Computed properties of CuNiAl12 (R-3)

This crystal was derived from NiAl6 (R-3; itself made from Al by substitution) by replacing 50% of the Ni by Cu in an ordered pattern.

Method
The geometry is from r2SCAN (VASP, 500 eV cutoff) under symmetry constraints. Single-point runs followed with the hybrid HSE06 (VASP). Values from the machine-learned potential PET-OMat-S follow a separate relaxation.

Computing times, on virtual CPUs of a shared Intel Xeon server
Method | k-points | One run
r2SCAN (VASP) | 6×6×6 | not given
MS2 (GPAW) | 6×6×6 | 3.7 min on 8 CPUs
TM (VASP) | 6×6×6 | not given
HSE06 (VASP) | 6×6×6 | not given
PET-OMat-S | n/a | under 1 s on 1 CPU
One run is the wall time to compute the 14-atom cell from scratch, at fixed geometry with those k-points, plus any analysis of its bands, orbitals and charges, which differs between methods. HSE06 (VASP) takes its exact exchange from every second k-point along each axis.

The properties listed below are for a state with no moment on Ni. Optical values are for the mean permittivity over polarisations, from direct transitions, broadened by 0.1 eV or more, and lack excitons, local fields and phonons. They have a k-mesh of their own (10×10×10), which can leave them a few per cent off. Free electrons have Gaussian fillings of 0.2 eV here, and an assumed damping of 0.1 eV. In tests on known metals, the reflectance of orange or red light was typically 5 points off, but up to 30 in coloured ones such as copper and gold. In tests on known crystals, the index and extinction at 193 nm were typically 0.1 off, and at times 0.6. HSE06 tends to make a metal's bands too wide and its moments too large, so a GGA is often nearer to measurement. The density of states is a broadened average over interpolated bands, and can be 20% or more from the value at the Fermi level itself.

Properties
Property | Method and value
Formation energy (eV/atom) | r2SCAN gives −0.074, PET-OMat-S gives −0.067
Volume per atom (Å³) | r2SCAN gives 14.96, PET-OMat-S gives 15.38
Reflectance at 589 nm (%) | r2SCAN gives 76.1
Refractive index at 589 nm | r2SCAN gives 2.73
Extinction coefficient at 193 nm | r2SCAN gives 2.39
Bulk modulus (GPa) | PET-OMat-S gives 91
Density of states within 0.4 eV of E_F (states/eV per atom) | r2SCAN gives 0.38, HSE06 gives 0.31

It has no band gap in r2SCAN. It has none in HSE06 either.

Stability
At 0 K, PET-OMat-S finds no imaginary vibration at the zone centre.

Structure
{"space_group": "R-3 (No. 148, hexagonal axes)", "abc_angstrom": [7.309, 7.309, 13.58], "angles": [90, 90, 120], "sites": [["Al", "18f", 0.1505, 0.4287, 0.0032], ["Al", "18f", 0.1885, 0.2423, 0.1667], ["Cu", "3a", 0, 0, 0], ["Ni", "3b", 0, 0, 0.5]]}